Trigonal Zr2SiN4 from first principles

Zr2SiN4 was derived from Ge2SiN4 (R3m; itself made from Ge3N4 by substitution) by replacing Ge by Zr.

Method
PBEsol: plane-wave DFT (VASP), gave the structure
SevenNet-0: machine-learned potential, relaxed for itself

Computing times, on virtual CPUs of a shared server
Method | k-points | One run
PBEsol (VASP) | 6×6×6 | 3.3 min on 1 CPU
SevenNet-0 | n/a | under 1 s on 1 CPU
One run is the wall time to compute the 14-atom cell from scratch, at fixed geometry with those k-points, plus any analysis of its bands, orbitals and charges, which differs between methods.

Structure
The crystal is trigonal (R3m). Its primitive cell in POSCAR format:
Zr2SiN4
1.0
3.2676 1.8865 4.4015
-3.2676 1.8865 4.4015
0 -3.7731 4.4015
N Si Zr
8 2 4
Direct
0.177 0.5903 0.177
0.6205 0.6205 0.6205
0.6664 0.6664 0.0905
0.0905 0.6664 0.6664
0.177 0.177 0.5903
0.5903 0.177 0.177
0.6664 0.0905 0.6664
0.1207 0.1207 0.1207
0.8505 0.8505 0.8505
0.2504 0.2504 0.2504
0.8608 0.8608 0.3585
0.3585 0.8608 0.8608
0.8608 0.3585 0.8608
0.46 0.46 0.46

Stability
At 0 K, SevenNet-0 finds it unstable, with imaginary vibration at the zone centre (down to 60i cm⁻¹).

Properties
Property | Method and value
Formation energy (eV/atom) | PBEsol gives −1.366, SevenNet-0 gives −1.184
Volume per atom (Å³) | PBEsol gives 11.63, SevenNet-0 gives 12.11

It has no band gap in PBEsol.